Relaxed structures: MnNiAlSi

Films of MnNiAlSi with (110) faces were cut to different thicknesses. Each has the bulk's composition, and bare surfaces. The in-plane lattice was held at the bulk's, and all atoms relaxed.

The (110) surface of MnNiAlSi (F-43m), 4.0 Å film, spin-polarized, relaxed in PBE:
8
Lattice="5.6776 0 0 0 4.0147 0 0 0 15.0077" pbc="T T F"
Al 0.116 2.007 6.198
Mn 4.175 0 6.322
Si 2.754 2.007 6.539
Ni 1.471 0 6.671
Ni 4.31 2.007 8.337
Si 5.593 0 8.468
Mn 1.336 2.007 8.686
Al 2.955 0 8.81

The (110) surface of MnNiAlSi (F-43m), 6.0 Å film, spin-polarized, relaxed in PBE (doubtful):
12
Lattice="5.6776 0 0 0 4.0147 0 0 0 17.0155" pbc="T T F"
Mn 4.196 0 6.205
Al 0.105 2.007 6.198
Si 2.748 2.007 6.546
Ni 1.427 0 6.585
Si 0.045 0 8.508
Al 2.879 0 8.508
Mn 1.358 2.007 8.508
Ni 4.315 2.007 8.508
Ni 1.427 0 10.43
Si 2.748 2.007 10.47
Mn 4.196 0 10.811
Al 0.105 2.007 10.817

The (110) surface of MnNiAlSi (F-43m), 8.0 Å film, spin-polarized, relaxed in PBE:
16
Lattice="5.6776 0 0 0 4.0147 0 0 0 19.0232" pbc="T T F"
Mn 4.196 0 6.245
Al 0.106 2.007 6.207
Si 2.731 2.007 6.516
Ni 1.401 0 6.613
Si 0.042 0 8.519
Al 2.849 0 8.48
Ni 4.3 2.007 8.459
Mn 1.407 2.007 8.562
Mn 4.246 0 10.461
Al 0.011 2.007 10.543
Si 2.881 2.007 10.504
Ni 1.462 0 10.564
Ni 4.24 2.007 12.41
Si 5.57 0 12.507
Al 2.944 0 12.816
Mn 1.357 2.007 12.778
